Relaxed structures: Cs2TeI6

One point defect at a time was put into Cs2TeI6: I vacancy; Te interstitial; H interstitial. The perfect cell has 36 atoms. Its lattice was held, and the atoms relaxed.

A neutral I vacancy in Cs2TeI6 (Fm-3m), 36-atom cell, spin-polarized, relaxed in r2SCAN:
{"group": "P4mm", "cell": {"a": 11.899, "c": 11.899}, "sites": [["Cs", "4d", 0.2417, 0.2417, 0.7511], ["Cs", "4d", 0.2562, 0.2562, 0.2484], ["I", "1a", 0, 0, 0.2515], ["I", "1a", 0, 0, 0.7541], ["I", "1b", 0.5, 0.5, 0.2579], ["I", "2c", 0, 0.5, 0.2539], ["I", "2c", 0, 0.5, 0.7508], ["I", "4e", 0, 0.2485, 0.0038], ["I", "4e", 0, 0.2514, 0.501], ["I", "4f", 0.2493, 0.5, 0.5061], ["I", "4f", 0.2524, 0.5, 0.9849], ["Te", "1a", 0, 0, 0.0054], ["Te", "1b", 0.5, 0.5, 0.9861], ["Te", "2c", 0, 0.5, 0.5036]]}

A neutral I vacancy in Cs2TeI6 (Fm-3m), 36-atom cell, spin-polarized, relaxed in PBEsol:
{"group": "P4mm", "cell": {"a": 11.603, "c": 11.603}, "sites": [["Cs", "4d", 0.2421, 0.2421, 0.7503], ["Cs", "4d", 0.2555, 0.2555, 0.2487], ["I", "1a", 0, 0, 0.2554], ["I", "1a", 0, 0, 0.7498], ["I", "1b", 0.5, 0.5, 0.2642], ["I", "2c", 0, 0.5, 0.2496], ["I", "2c", 0, 0.5, 0.7548], ["I", "4e", 0, 0.2473, 0.5006], ["I", "4e", 0, 0.2526, 0.0032], ["I", "4f", 0.2483, 0.5, 0.9863], ["I", "4f", 0.2537, 0.5, 0.5043], ["Te", "1a", 0, 0, 0.0047], ["Te", "1b", 0.5, 0.5, 0.9896], ["Te", "2c", 0, 0.5, 0.5032]]}

A neutral Te interstitial in Cs2TeI6 (Fm-3m), 36-atom cell, relaxed in r2SCAN:
37
Lattice="0 0 -11.8995 8.4142 -8.4142 0 -8.4142 -8.4142 0" pbc="T T T"
I -2.809 -11.223 -10.528
I -0.021 -8.435 -9.079
Cs 4.262 -8.565 -9.032
I -8.392 -8.392 -8.959
I -4.174 -4.174 -8.955
Cs -0.151 -4.152 -9.032
Cs 0.254 -12.746 -8.866
Cs -4.332 -8.161 -8.866
I 3.573 -4.841 -8.654
I -2.201 -10.615 -6.313
I 2.147 -10.501 -5.998
I -6.283 -6.283 -5.983
I -2.087 -6.268 -5.998
Te -4.16 -4.16 -5.976
I -2.097 -2.097 -5.98
I 6.25 -6.348 -5.915
I 2.066 -2.164 -5.915
Te 4.126 -4.288 -5.848
I 2.082 -6.333 -5.348
Cs 0.14 -12.768 -3.163
Cs -4.354 -8.274 -3.163
I -0.054 -8.468 -3.087
I -8.403 -8.403 -2.984
I -4.161 -4.161 -3.036
I -3.986 -12.4 -2.902
Cs 4.294 -8.336 -2.823
Cs 0.078 -4.12 -2.823
Te -1.81 -10.225 -0.971
Te 0.106 -8.309 -0.072
I -6.277 -6.277 -0.06
I 2.339 -6.075 -0.083
I -2.031 -14.714 -0.018
I -6.3 -10.445 -0.018
I 2.186 -10.423 -0.045
Te -8.372 -8.372 -0.027
I -2.009 -6.228 -0.045
I -2.052 -2.052 -0.025

A neutral Te interstitial in Cs2TeI6 (Fm-3m), 36-atom cell, relaxed in PBEsol:
37
Lattice="0 0 -11.6029 8.2045 -8.2045 0 -8.2045 -8.2045 0" pbc="T T T"
I -2.78 -10.984 -10.222
Cs 4.187 -8.391 -8.8
I -0.034 -8.238 -8.803
I -4.075 -4.075 -8.781
Cs -0.187 -4.018 -8.8
Cs 0.258 -12.424 -8.661
I -8.179 -8.179 -8.692
Cs -4.22 -7.947 -8.661
I 3.41 -4.794 -8.467
I -2.113 -10.317 -6.196
I 2.056 -10.209 -5.853
I -2.005 -6.149 -5.853
I -6.159 -6.159 -5.843
I 6.131 -6.219 -5.784
Te -4.061 -4.061 -5.829
I 1.986 -2.073 -5.784
I -2.009 -2.009 -5.826
Te 4.026 -4.179 -5.709
I 2.003 -6.201 -5.138
Cs 0.145 -12.455 -3.086
I -0.082 -8.286 -3.062
Cs -4.251 -8.059 -3.086
I -8.191 -8.191 -2.962
I -4.058 -4.058 -2.913
I -3.858 -12.063 -2.776
Cs 4.22 -8.141 -2.747
Cs 0.064 -3.984 -2.747
Te -1.787 -9.991 -0.974
Te 0.117 -8.087 -0.062
I -6.079 -6.079 -0.069
I 2.332 -5.873 -0.06
I -2.009 -14.309 -0.019
I -6.105 -10.213 -0.019
I 2.172 -10.189 -0.05
Te -8.154 -8.154 -0.03
I -1.984 -6.033 -0.05
I -2.028 -2.028 -0.029

A neutral H interstitial in Cs2TeI6 (Fm-3m), 36-atom cell, relaxed in r2SCAN:
37
Lattice="0 0 -11.8995 8.4142 -8.4142 0 -8.4142 -8.4142 0" pbc="T T T"
I 2.066 -14.755 -11.858
I 6.298 -10.525 -11.878
Te 8.387 -8.434 -11.865
I 6.299 -6.341 -11.869
I 2.067 -2.109 -11.868
I -2.107 -10.516 -11.76
I 2.058 -10.519 -11.847
Te -0.021 -8.43 -11.76
I -2.113 -6.35 -11.822
I -4.163 -12.569 -8.865
Cs 0.009 -12.627 -8.867
I 4.169 -12.631 -8.868
Cs -4.223 -8.399 -8.867
Cs 4.244 -8.427 -8.94
I 8.397 -8.426 -8.909
Cs -0.02 -4.171 -8.935
I 0.207 -8.218 -8.751
I 1.987 -6.438 -6.234
Te 4.179 -12.643 -5.913
I 2.093 -10.563 -5.909
I 6.257 -10.543 -5.915
I -6.322 -6.336 -5.909
I -2.133 -6.291 -5.942
I 6.253 -6.325 -5.916
Te 4.106 -4.302 -5.922
I 2.065 -2.173 -5.914
I -2.026 -10.414 -5.777
H -0.965 -9.351 -4.604
I -0.134 -8.522 -3.101
Cs 4.175 -8.462 -2.976
I 4.107 -4.302 -2.973
Cs -0.055 -4.231 -2.973
Cs -0.019 -12.715 -2.894
Cs -4.311 -8.429 -2.89
I 8.382 -8.439 -2.926
I -4.228 -4.242 -2.948
I 2.058 -6.348 -0.067

A neutral H interstitial in Cs2TeI6 (Fm-3m), 36-atom cell, relaxed in PBEsol:
37
Lattice="0 0 -11.6029 8.2045 -8.2045 0 -8.2045 -8.2045 0" pbc="T T T"
I 2.064 -14.338 -11.562
I -2.11 -10.307 -11.56
I 2.051 -10.324 -11.573
I 6.079 -10.322 -11.569
Te 8.169 -8.232 -11.557
I 6.101 -6.158 -11.562
I -2.126 -6.146 -11.575
I 2.039 -2.097 -11.561
Te -0.048 -8.245 -11.494
Cs 0.059 -12.397 -8.695
I 4.086 -12.317 -8.737
I -4.042 -12.24 -8.659
Cs 4.145 -8.253 -8.697
Cs -4.2 -8.139 -8.694
Cs -0.056 -4.052 -8.697
I 0.028 -8.168 -8.588
I 8.178 -8.224 -8.602
I 1.988 -14.412 -5.774
Te 4.087 -12.315 -5.783
I 2.034 -10.23 -5.806
I 6.176 -10.227 -5.782
I -1.946 -10.144 -5.755
I -2.034 -6.165 -5.805
I 1.967 -6.229 -5.846
I 6.167 -6.207 -5.752
I 1.991 -2.029 -5.753
Te 4.022 -4.175 -5.738
H -1.029 -9.228 -4.349
I -0.035 -8.233 -3.053
Cs 4.172 -8.284 -2.877
I 8.173 -8.229 -2.922
Cs -0.087 -4.025 -2.877
Cs 0.048 -12.468 -2.819
I 4.079 -12.322 -2.817
Cs -4.27 -8.149 -2.82
I 4.069 -4.128 -2.822
I 2.018 -6.18 -0.089
